Relaxed structures: Ta5Mo

In Ta5Mo, a fraction x of the Mo atoms was replaced by W. Every composition used one cell of 12 atoms with 2 of these sites, and the atoms and the lattice relaxed.

Ta5Mo (P2/m), relaxed in r2SCAN (our DFT code):
{"group": "P2/m", "cell": {"a": 2.862, "b": 4.6, "c": 8.018, "beta": 90.29}, "sites": [["Mo", "1f", 0, 0.5, 0.5], ["Ta", "1a", 0, 0, 0], ["Ta", "2m", 0.3043, 0, 0.338], ["Ta", "2n", 0.3244, 0.5, 0.8299]]}

Ta5Mo (P2/m), relaxed in PBEsol (our DFT code):
{"group": "P2/m", "cell": {"a": 2.837, "b": 4.572, "c": 7.959, "beta": 90.32}, "sites": [["Mo", "1f", 0, 0.5, 0.5], ["Ta", "1a", 0, 0, 0], ["Ta", "2m", 0.3098, 0, 0.3374], ["Ta", "2n", 0.3274, 0.5, 0.8299]]}

Ta5Mo (P2/m), relaxed in BEEF-vdW (VASP):
{"group": "P2/m", "cell": {"a": 2.874, "b": 4.631, "c": 8.067, "beta": 90.33}, "sites": [["Mo", "1f", 0, 0.5, 0.5], ["Ta", "1a", 0, 0, 0], ["Ta", "2m", 0.3054, 0, 0.3376], ["Ta", "2n", 0.3258, 0.5, 0.83]]}

Ta5Mo (P2/m), relaxed in r2SCAN+D3(BJ)-ATM+SOC (our DFT code):
{"group": "P2/m", "cell": {"a": 2.853, "b": 4.587, "c": 7.999, "beta": 90.34}, "sites": [["Mo", "1f", 0, 0.5, 0.5], ["Ta", "1a", 0, 0, 0], ["Ta", "2m", 0.3032, 0, 0.338], ["Ta", "2n", 0.3242, 0.5, 0.8299]]}

Ta5Mo (P2/m), relaxed in HSE06 (our DFT code):
{"group": "P2/m", "cell": {"a": 2.88, "b": 4.587, "c": 8.007, "beta": 90.3}, "sites": [["Mo", "1f", 0, 0.5, 0.5], ["Ta", "1a", 0, 0, 0], ["Ta", "2m", 0.2948, 0, 0.3391], ["Ta", "2n", 0.3186, 0.5, 0.8293]]}

Ta5Mo (P2/m), relaxed in HSEsol+SOC (our DFT code):
{"group": "P2/m", "cell": {"a": 2.852, "b": 4.558, "c": 7.958, "beta": 90.37}, "sites": [["Mo", "1f", 0, 0.5, 0.5], ["Ta", "1a", 0, 0, 0], ["Ta", "2m", 0.2962, 0, 0.3388], ["Ta", "2n", 0.3198, 0.5, 0.8294]]}

Ta10MoW (C2/m), relaxed in PBEsol (our DFT code):
{"group": "C2/m", "cell": {"a": 5.661, "b": 9.161, "c": 8.444, "beta": 109.29}, "sites": [["Mo", "2c", 0, 0, 0.5], ["Ta", "4e", 0.25, 0.25, 0], ["Ta", "4i", 0.0007, 0, 0.1708], ["Ta", "4i", 0.0013, 0.5, 0.8308], ["Ta", "8j", 0.238, 0.2489, 0.6628], ["W", "2d", 0, 0.5, 0.5]]}

Ta10MoW (C2/m), relaxed in BEEF-vdW (VASP):
{"group": "C2/m", "cell": {"a": 5.735, "b": 9.284, "c": 8.556, "beta": 109.33}, "sites": [["Mo", "2c", 0, 0, 0.5], ["Ta", "4e", 0.25, 0.25, 0], ["Ta", "4i", 0.0001, 0, 0.1708], ["Ta", "4i", 0.0021, 0.5, 0.831], ["Ta", "8j", 0.2361, 0.2488, 0.6626], ["W", "2d", 0, 0.5, 0.5]]}

Ta10MoW (C2/m), relaxed in r2SCAN+D3(BJ)-ATM+SOC (our DFT code):
{"group": "C2/m", "cell": {"a": 5.691, "b": 9.201, "c": 8.483, "beta": 109.36}, "sites": [["Mo", "2c", 0, 0, 0.5], ["Ta", "4e", 0.25, 0.25, 0], ["Ta", "4i", 0.0002, 0, 0.8289], ["Ta", "4i", 0.0029, 0.5, 0.8313], ["Ta", "8j", 0.2351, 0.2485, 0.6622], ["W", "2d", 0, 0.5, 0.5]]}

Ta10MoW (C2/m), relaxed in HSE06 (our DFT code):
{"group": "C2/m", "cell": {"a": 5.733, "b": 9.213, "c": 8.508, "beta": 109.54}, "sites": [["Mo", "2c", 0, 0, 0.5], ["Ta", "4e", 0.25, 0.25, 0], ["Ta", "4i", 0.0023, 0, 0.8284], ["Ta", "4i", 0.0049, 0.5, 0.8314], ["Ta", "8j", 0.231, 0.2481, 0.6612], ["W", "2d", 0, 0.5, 0.5]]}

Ta10MoW (C2/m), relaxed in HSEsol+SOC (our DFT code):
{"group": "C2/m", "cell": {"a": 5.682, "b": 9.153, "c": 8.453, "beta": 109.51}, "sites": [["Mo", "2c", 0, 0, 0.5], ["Ta", "4e", 0.25, 0.25, 0], ["Ta", "4i", 0.0015, 0, 0.8284], ["Ta", "4i", 0.0045, 0.5, 0.8318], ["Ta", "8j", 0.232, 0.2477, 0.6615], ["W", "2d", 0, 0.5, 0.5]]}

Ta5W (P2/m), relaxed in r2SCAN (our DFT code):
{"group": "P2/m", "cell": {"a": 2.848, "b": 4.622, "c": 8.032, "beta": 90.16}, "sites": [["Ta", "1a", 0, 0, 0], ["Ta", "2m", 0.3127, 0, 0.3375], ["Ta", "2n", 0.3293, 0.5, 0.8301], ["W", "1f", 0, 0.5, 0.5]]}

Ta5W (P2/m), relaxed in BEEF-vdW (VASP):
{"group": "P2/m", "cell": {"a": 2.861, "b": 4.653, "c": 8.081, "beta": 90.19}, "sites": [["Ta", "1a", 0, 0, 0], ["Ta", "2m", 0.3141, 0, 0.3372], ["Ta", "2n", 0.3302, 0.5, 0.8302], ["W", "1f", 0, 0.5, 0.5]]}

Ta5W (P2/m), relaxed in HSEsol+SOC (our DFT code):
{"group": "P2/m", "cell": {"a": 2.831, "b": 4.593, "c": 7.981, "beta": 90.05}, "sites": [["Ta", "1a", 0, 0, 0], ["Ta", "2m", 0.309, 0, 0.338], ["Ta", "2n", 0.3278, 0.5, 0.8305], ["W", "1f", 0, 0.5, 0.5]]}
